Relaxed structures: Hg2SnGeAs4

In Hg2SnGeAs4, a fraction x of the As atoms was replaced by P. Every composition used one cell of 8 atoms with 4 of these sites, and the atoms and the lattice relaxed.

Hg2SnGeAs4 (I-4), relaxed in BEEF-vdW (VASP):
{"group": "I-4", "cell": {"a": 6.214, "c": 11.986}, "sites": [["As", "8g", 0.2325, 0.2638, 0.3695], ["Ge", "2c", 0, 0.5, 0.25], ["Hg", "2a", 0, 0, 0], ["Hg", "2d", 0, 0.5, 0.75], ["Sn", "2b", 0, 0, 0.5]]}

Hg2SnGeAs3P (P1), relaxed in PBEsol (VASP):
8
Lattice="-3.0089 2.9898 5.8282 2.9536 -2.996 5.8028 2.9993 2.9864 -5.8314" pbc="T T T"
As 1.552 1.358 -1.511
Hg 5.841 0.043 0.047
Sn 2.98 2.962 -0.012
As 1.393 4.413 1.505
Hg 3.074 0.025 2.841
Ge -0.028 2.952 2.888
As 1.417 1.532 4.268
P 1.529 -1.37 7.329

Hg2SnGeAs3P (P1), relaxed in BEEF-vdW (VASP):
8
Lattice="-3.1018 3.0779 5.9394 3.0335 -3.082 5.9065 3.0937 3.0738 -5.9415" pbc="T T T"
As 1.631 1.376 -1.521
Sn 3.063 3.057 -0.019
Hg 5.965 0.036 0.05
As 1.435 4.53 1.53
Hg 3.204 0.015 2.899
Ge -0.026 3.047 2.933
As 1.426 1.568 4.326
P 1.565 -1.358 7.461

Hg2SnGeAs2P2 (C2), relaxed in PBEsol (VASP):
{"group": "C2", "cell": {"a": 8.313, "b": 11.544, "c": 5.868, "beta": 134.56}, "sites": [["As", "4c", 0.2337, 0.1311, 0.9778], ["Ge", "2b", 0, 0.2531, 0.5], ["Hg", "2a", 0, 0.9865, 0], ["Hg", "2b", 0, 0.759, 0.5], ["P", "4c", 0.2294, 0.3698, 0.4918], ["Sn", "2a", 0, 0.4996, 0]]}

Hg2SnGeAs2P2 (C2), relaxed in BEEF-vdW (VASP):
{"group": "C2", "cell": {"a": 8.554, "b": 11.745, "c": 6.024, "beta": 134.53}, "sites": [["As", "4c", 0.232, 0.1312, 0.9711], ["Ge", "2b", 0, 0.2549, 0.5], ["Hg", "2a", 0, 0.9851, 0], ["Hg", "2b", 0, 0.7571, 0.5], ["P", "4c", 0.2236, 0.3701, 0.4854], ["Sn", "2a", 0, 0.5004, 0]]}

Hg2SnGeAsP3 (P1), relaxed in PBEsol (VASP):
8
Lattice="-2.9419 2.9041 5.704 2.9062 -2.9176 5.6925 2.9498 2.9255 -5.711" pbc="T T T"
P 1.58 1.352 -1.484
Hg 5.776 0.069 -0.094
Sn 2.95 2.895 -0.015
As 1.367 4.327 1.48
Hg 3 0.031 2.888
Ge -0.021 2.87 2.865
P 1.356 1.502 4.194
P 1.522 -1.382 7.192

Hg2SnGeAsP3 (P1), relaxed in BEEF-vdW (VASP):
8
Lattice="-3.0278 2.9805 5.7934 2.9859 -2.9956 5.7797 3.0322 3 -5.8012" pbc="T T T"
P 1.661 1.38 -1.499
Hg 5.919 0.069 -0.105
Sn 3.029 2.972 -0.013
As 1.395 4.415 1.501
Hg 3.096 0.019 2.921
Ge -0.024 2.944 2.918
P 1.357 1.533 4.253
P 1.565 -1.38 7.305

Hg2SnGeP4 (I-4), relaxed in PBEsol (VASP):
{"group": "I-4", "cell": {"a": 5.785, "c": 11.28}, "sites": [["Ge", "2c", 0, 0.5, 0.25], ["Hg", "2a", 0, 0, 0], ["Hg", "2d", 0, 0.5, 0.75], ["P", "8g", 0.2346, 0.2645, 0.3691], ["Sn", "2b", 0, 0, 0.5]]}

Hg2SnGeP4 (I-4), relaxed in BEEF-vdW (VASP):
{"group": "I-4", "cell": {"a": 5.931, "c": 11.44}, "sites": [["Ge", "2c", 0, 0.5, 0.25], ["Hg", "2a", 0, 0, 0], ["Hg", "2d", 0, 0.5, 0.75], ["P", "8g", 0.2289, 0.2648, 0.3691], ["Sn", "2b", 0, 0, 0.5]]}
